Relaxed structures: Ru2RhPt

The amount of Au in Ru2RhPt was varied, by putting it in place of one Ru atom (next to 2 Pt, 4 Rh and 6 Ru) in cells of 32, 16 and 8 atoms. In each cell the atoms and the lattice relaxed.

Au substituting for Ru (next to 2 Pt, 4 Rh and 6 Ru) in Ru2RhPt (Pmm2), 6.25% Au, relaxed in PBEsol (VASP):
{"group": "Imm2", "cell": {"a": 8.717, "b": 10.871, "c": 9.394}, "sites": [["Au", "2b", 0, 0.5, 0.5857], ["Pt", "4c", 0.245, 0, 0.9145], ["Pt", "4c", 0.2486, 0.5, 0.9159], ["Pt", "8e", 0.248, 0.2516, 0.4174], ["Rh", "8e", 0.2435, 0.1268, 0.1681], ["Rh", "8e", 0.2497, 0.1245, 0.6652], ["Ru", "2a", 0, 0, 0.085], ["Ru", "2a", 0, 0, 0.5853], ["Ru", "2b", 0, 0.5, 0.0859], ["Ru", "4d", 0, 0.1242, 0.3348], ["Ru", "4d", 0, 0.1272, 0.83], ["Ru", "4d", 0, 0.2461, 0.5862], ["Ru", "4d", 0, 0.253, 0.083], ["Ru", "4d", 0, 0.3711, 0.8371], ["Ru", "4d", 0, 0.3732, 0.3262]]}

Au substituting for Ru (next to 2 Pt, 4 Rh and 6 Ru) in Ru2RhPt (Pmm2), 12.5% Au, relaxed in PBEsol (VASP):
{"group": "Fmm2", "cell": {"a": 8.756, "b": 10.906, "c": 9.401}, "sites": [["Au", "4a", 0, 0, 0.209], ["Pt", "8b", 0.25, 0.25, 0.0436], ["Pt", "8d", 0.2446, 0, 0.5382], ["Rh", "16e", 0.2462, 0.1258, 0.7924], ["Ru", "4a", 0, 0, 0.7118], ["Ru", "8c", 0, 0.1288, 0.9527], ["Ru", "8c", 0, 0.1299, 0.461], ["Ru", "8c", 0, 0.2442, 0.7092]]}

Au substituting for Ru (next to 2 Pt, 4 Rh and 6 Ru) in Ru2RhPt (Pmm2), 25% Au, relaxed in PBEsol (VASP):
8
Lattice="-2.7332 4.4245 0 -2.7332 -4.4245 0 2.7332 0 4.7094" pbc="T T T"
Ru -2.688 -2.212 0.772
Ru -2.778 2.212 0.772
Pt -4.1 -0.077 1.554
Pt -1.367 0.077 1.554
Au -1.367 -2.212 3.142
Ru -1.367 2.212 3.163
Rh -2.733 0 3.94
Rh 0 0 3.94
